Relaxed structures: CdHgZnSe3

One point defect at a time was put into CdHgZnSe3: Hg vacancy (site 1 of 2); Se-on-Hg antisite (site 1 of 2). The perfect cell has 36 atoms. Its lattice was held, and the atoms relaxed.

CdHgZnSe3 (P3m1), relaxed in LDA (SIESTA):
{"group": "P3m1", "cell": {"a": 4.18, "c": 20.608}, "sites": [["Cd", "1a", 0, 0, 0.4973], ["Cd", "1b", "1/3", "2/3", 0.8465], ["Hg", "1b", "1/3", "2/3", 0.3237], ["Hg", "1c", "2/3", "1/3", 0.6726], ["Se", "1a", 0, 0, 0.1247], ["Se", "1a", 0, 0, 0.6236], ["Se", "1b", "1/3", "2/3", 0.4509], ["Se", "1b", "1/3", "2/3", 0.973], ["Se", "1c", "2/3", "1/3", 0.2753], ["Se", "1c", "2/3", "1/3", 0.7996], ["Zn", "1a", 0, 0, 0.0061], ["Zn", "1c", "2/3", "1/3", 0.1567]]}

A neutral Hg vacancy (site 1 of 2) in CdHgZnSe3 (P3m1), 36-atom cell, relaxed in r2SCAN (VASP):
{"group": "P31m", "cell": {"a": 7.33, "c": 20.914}, "sites": [["Cd", "3c", 0, 0.3332, 0.4945], ["Cd", "3c", 0, 0.6772, 0.1597], ["Hg", "2b", "1/3", "2/3", 0.3383], ["Hg", "3c", 0, 0.6659, 0.6719], ["Se", "1a", 0, 0, 0.2114], ["Se", "1a", 0, 0, 0.7232], ["Se", "2b", "1/3", "2/3", 0.2045], ["Se", "2b", "1/3", "2/3", 0.7238], ["Se", "3c", 0, 0.2982, 0.3698], ["Se", "3c", 0, 0.3332, 0.8763], ["Se", "3c", 0, 0.6656, 0.5457], ["Se", "3c", 0, 0.6666, 0.0298], ["Zn", "1a", 0, 0, 0.8415], ["Zn", "2b", "1/3", "2/3", 0.8419], ["Zn", "3c", 0, 0.3329, 0.9956]]}

A neutral Hg vacancy (site 1 of 2) in CdHgZnSe3 (P3m1), 36-atom cell, relaxed in PBEsol (VASP):
{"group": "P31m", "cell": {"a": 7.283, "c": 20.772}, "sites": [["Cd", "3c", 0, 0.3329, 0.4936], ["Cd", "3c", 0, 0.6784, 0.1605], ["Hg", "2b", "1/3", "2/3", 0.3385], ["Hg", "3c", 0, 0.6659, 0.6713], ["Se", "1a", 0, 0, 0.2138], ["Se", "1a", 0, 0, 0.7225], ["Se", "2b", "1/3", "2/3", 0.205], ["Se", "2b", "1/3", "2/3", 0.7231], ["Se", "3c", 0, 0.2945, 0.3689], ["Se", "3c", 0, 0.3333, 0.8764], ["Se", "3c", 0, 0.6653, 0.545], ["Se", "3c", 0, 0.6668, 0.0306], ["Zn", "1a", 0, 0, 0.8414], ["Zn", "2b", "1/3", "2/3", 0.8418], ["Zn", "3c", 0, 0.333, 0.9963]]}

A neutral Hg vacancy (site 1 of 2) in CdHgZnSe3 (P3m1), 36-atom cell, relaxed in LDA (SIESTA):
{"group": "P31m", "cell": {"a": 7.239, "c": 20.608}, "sites": [["Cd", "3c", 0, 0.3314, 0.4913], ["Cd", "3c", 0, 0.6802, 0.1621], ["Hg", "2b", "1/3", "2/3", 0.3395], ["Hg", "3c", 0, 0.6654, 0.6702], ["Se", "1a", 0, 0, 0.218], ["Se", "1a", 0, 0, 0.7215], ["Se", "2b", "1/3", "2/3", 0.2059], ["Se", "2b", "1/3", "2/3", 0.7226], ["Se", "3c", 0, 0.2862, 0.3664], ["Se", "3c", 0, 0.3331, 0.877], ["Se", "3c", 0, 0.6641, 0.543], ["Se", "3c", 0, 0.6669, 0.0324], ["Zn", "1a", 0, 0, 0.8418], ["Zn", "2b", "1/3", "2/3", 0.8426], ["Zn", "3c", 0, 0.3328, 0.9978]]}

A neutral Se-on-Hg antisite (site 1 of 2) in CdHgZnSe3 (P3m1), 36-atom cell, relaxed in r2SCAN (VASP):
36
Lattice="6.3477 -3.6649 0 6.3477 3.6649 0 0 0 20.914" pbc="T T T"
Se 4.226 2.4 0.524
Se 8.467 2.372 0.53
Se 6.33 -1.294 0.591
Cd 8.551 2.187 3.177
Cd 4.393 2.474 3.171
Cd 6.197 -1.317 3.275
Se 2.18 1.124 3.9
Se 6.391 1.114 4.175
Se 10.594 1.097 4.463
Hg 3.03 0.659 6.202
Se 7.167 2.112 6.804
Hg 4.462 -2.564 7.454
Se 8.343 0.271 7.772
Se 4.623 0.083 8.012
Se 6.913 -3.191 8.195
Cd 3.759 0.01 10.478
Cd 8.05 0.141 10.47
Cd 12.405 0.012 10.697
Se 10.19 -1.165 11.388
Se 5.987 -1.133 11.478
Se 8.156 2.46 11.676
Hg 10.413 -1.219 14.021
Hg 6.254 -1.186 14.103
Hg 8.375 2.394 14.381
Se 8.343 -2.422 15.159
Se 6.158 1.231 15.16
Se 10.531 1.175 15.173
Zn 8.402 -2.46 17.608
Zn 6.259 1.188 17.61
Zn 10.523 1.177 17.622
Se 4.164 -0.04 18.304
Se 8.39 -0.03 18.298
Se 6.301 3.631 18.302
Zn 4.227 -0.064 20.765
Zn 8.436 -0.059 20.762
Zn 6.342 3.609 20.759

A neutral Se-on-Hg antisite (site 1 of 2) in CdHgZnSe3 (P3m1), 36-atom cell, relaxed in PBEsol (VASP):
36
Lattice="6.3076 -3.6417 0 6.3076 3.6417 0 0 0 20.7717" pbc="T T T"
Se 8.411 2.37 0.52
Se 6.287 -1.266 0.611
Se 4.201 2.396 0.553
Cd 8.497 2.202 3.139
Cd 4.355 2.469 3.191
Cd 6.158 -1.304 3.275
Se 2.155 1.128 3.878
Se 6.366 1.128 4.18
Se 10.509 1.114 4.445
Hg 2.865 0.591 6.218
Se 7.097 2.049 6.735
Hg 4.41 -2.545 7.378
Se 8.291 0.18 7.692
Se 4.609 0.073 7.914
Se 6.847 -3.168 8.129
Cd 3.805 0.006 10.384
Cd 8.046 0.113 10.371
Cd 12.345 0.022 10.625
Se 10.16 -1.172 11.32
Se 5.993 -1.124 11.412
Se 8.145 2.438 11.544
Hg 10.345 -1.211 13.943
Hg 6.204 -1.178 14.031
Hg 8.32 2.381 14.203
Se 8.289 -2.419 15.047
Se 6.132 1.236 15.051
Se 10.45 1.175 15.067
Zn 8.349 -2.442 17.486
Zn 6.226 1.192 17.49
Zn 10.452 1.178 17.509
Se 4.141 -0.029 18.183
Se 8.337 -0.027 18.178
Se 12.565 -0.023 18.185
Zn 8.384 -0.055 20.631
Zn 4.204 -0.045 20.635
Zn 6.293 3.609 20.632

A neutral Se-on-Hg antisite (site 1 of 2) in CdHgZnSe3 (P3m1), 36-atom cell, relaxed in LDA (SIESTA):
36
Lattice="6.2695 -3.6197 0 6.2695 3.6197 0 0 0 20.6083" pbc="T T T"
Se 8.373 2.366 0.514
Se 6.26 -1.237 0.643
Se 4.188 2.402 0.586
Cd 8.478 2.224 3.108
Cd 10.593 -1.092 3.21
Cd 6.129 -1.272 3.289
Se 2.152 1.156 3.822
Se 6.342 1.176 4.154
Se 10.448 1.169 4.485
Hg 2.794 0.574 6.195
Se 7.109 2.059 6.674
Hg 4.453 -2.441 7.381
Se 8.348 0.091 7.555
Se 4.636 0.165 7.863
Se 6.881 -3.084 8.159
Cd 7.884 0.019 10.163
Cd 3.688 -0.06 10.266
Cd 12.17 -0.033 10.57
Se 9.979 -1.221 11.196
Se 5.871 -1.155 11.32
Se 8.01 2.316 11.399
Hg 10.172 -1.127 13.807
Hg 6.326 -1.114 13.91
Hg 8.28 2.184 14.034
Se 4.214 -2.418 14.933
Se 1.993 1.089 14.897
Se 6.022 1.261 14.915
Zn 8.308 -2.435 17.34
Zn 6.2 1.183 17.354
Zn 10.39 1.164 17.381
Se 4.125 -0.03 18.049
Se 8.291 -0.035 18.024
Se 12.497 -0.023 18.051
Zn 8.346 -0.052 20.481
Zn 4.197 -0.023 20.497
Zn 6.265 3.607 20.496
